Relaxed structures: Ba4CaTe5

In Ba4CaTe5, every Ba atom was replaced by Sr or Pb. Each began in the structure of Ba4CaTe5, and the atoms and the lattice relaxed within its symmetry.

Ba4CaTe5 (R-3m), relaxed in r2SCAN (VASP):
{"group": "R-3m", "cell": {"a": 4.895, "c": 60.115}, "sites": [["Ba", "6c", 0, 0, 0.2012], ["Ba", "6c", 0, 0, 0.3963], ["Ca", "3a", 0, 0, 0], ["Te", "3b", 0, 0, 0.5], ["Te", "6c", 0, 0, 0.0976], ["Te", "6c", 0, 0, 0.305]]}

Sr4CaTe5 (R-3m), relaxed in PBEsol (VASP):
{"group": "R-3m", "cell": {"a": 4.633, "c": 56.751}, "sites": [["Ca", "3a", 0, 0, 0], ["Sr", "6c", 0, 0, 0.2006], ["Sr", "6c", 0, 0, 0.3982], ["Te", "3b", 0, 0, 0.5], ["Te", "6c", 0, 0, 0.0988], ["Te", "6c", 0, 0, 0.3026]]}

Pb4CaTe5 (R-3m), relaxed in PBEsol (VASP):
{"group": "R-3m", "cell": {"a": 4.539, "c": 55.726}, "sites": [["Ca", "3a", 0, 0, 0], ["Pb", "6c", 0, 0, 0.2002], ["Pb", "6c", 0, 0, 0.3994], ["Te", "3b", 0, 0, 0.5], ["Te", "6c", 0, 0, 0.0997], ["Te", "6c", 0, 0, 0.3013]]}

Sr4CaTe5 (R-3m), held on the lattice of Ba4CaTe5, relaxed in r2SCAN (VASP):
{"group": "R-3m", "cell": {"a": 4.895, "c": 60.112}, "sites": [["Ca", "3a", 0, 0, 0], ["Sr", "6c", 0, 0, 0.2005], ["Sr", "6c", 0, 0, 0.3984], ["Te", "3b", 0, 0, 0.5], ["Te", "6c", 0, 0, 0.0989], ["Te", "6c", 0, 0, 0.3023]]}

Sr4CaTe5 (R-3m), held on the lattice of Ba4CaTe5, relaxed in PBEsol (VASP):
{"group": "R-3m", "cell": {"a": 4.817, "c": 59.087}, "sites": [["Ca", "3a", 0, 0, 0], ["Sr", "6c", 0, 0, 0.2006], ["Sr", "6c", 0, 0, 0.3983], ["Te", "3b", 0, 0, 0.5], ["Te", "6c", 0, 0, 0.0989], ["Te", "6c", 0, 0, 0.3025]]}
